RbBaP (F-43m)

This crystal was modelled from KBaSb (F-43m) by replacing Sb by P, then replacing K by Rb.

How was it computed?
Structure relaxed by HSE06 in our DFT code. Also run on that structure: RPA@r2SCAN (VASP). Relaxed separately: r2SCAN (our DFT code) and AFQMC (our DFT code).

Computing times, on virtual CPUs of a shared AMD EPYC server
Method | k-points | One run
HSE06 (our DFT code) | 7×7×7 | 48 s on 2 CPUs
HSE06 (VASP) | 3×3×3 | not given
r2SCAN (our DFT code) | 7×7×7 | 20 s on 1 CPU
MS2 (GPAW) | 7×7×7 | not given
TASK (GPAW) | 7×7×7 | not given
DD-RSH-CAM (VASP) | 4×4×4 | not given
RPA@r2SCAN (VASP) | n/a | not given
One run is the wall time to compute the 3-atom cell from scratch, at fixed geometry with those k-points, plus any analysis of its bands, orbitals and charges, which differs between methods. One run of DD-RSH-CAM (VASP) leaves out the run for its permittivity. Semilocal runs correct the energies, forces and stresses of HSE06 (VASP) for a coarse k-mesh, and a single run's time leaves them out. The RPA's time for a cell covers about twenty starts of its program, on the primitive cell and several k-meshes, which count as one run.

The formation energy's elemental references include orthorhombic P. The RPA's numerical error is about 5 meV per atom in a crystal with a clear gap and 15 in one without, or at times three times that, so it doesn't resolve smaller differences.

Where are the atoms?
The crystal is cubic (F-43m). Its primitive cell in POSCAR format:
RbBaP
1.0
0 3.8899 3.8899
3.8899 0 3.8899
3.8899 3.8899 0
Rb P Ba
1 1 1
Direct
0 0 0
0.75 0.75 0.75
0.5 0.5 0.5

What does the calculation predict?
Property | Method and value
Band gap (eV) | HSE06 gives 1.59, r2SCAN gives 1.30
Formation energy (eV/atom) | HSE06 gives −0.695, r2SCAN gives −0.798, RPA@r2SCAN gives −0.760
Volume per atom (Å³) | HSE06 gives 39.24, r2SCAN gives 39.35, AFQMC gives 38.37
Bulk modulus (GPa) | AFQMC gives 21
Harmonic-mean electron mass (m_e) | r2SCAN gives 0.271

In HSE06 the gap is indirect; the conduction edge is mainly P s, Ba s and Rb s. TASK in the program GPAW disagrees on the harmonic-mean electron mass, giving 1.086 m_e. All-electron LDA in the program FLEUR disagrees on the band gap, giving 0.77 eV. The cohesive energies that follow leave out zero-point motion and spin-orbit coupling. Auxiliary-field quantum Monte Carlo (AFQMC, in our DFT code with VASP) gives a cohesive energy of 2.81 ± 0.05 eV/atom at AFQMC's own volume, while PBEsol gives 2.90, r2SCAN gives 2.85, Hartree-Fock gives 1.44 and the RPA on Hartree-Fock's orbitals gives 2.55. AFQMC's volume is from its energies at three volumes, and by tests on known crystals is good to about 1%, and its bulk modulus to about 9%.

What is known of its stability?
At 0 K, PBEsol in the program GPAW finds no imaginary vibration at the zone centre.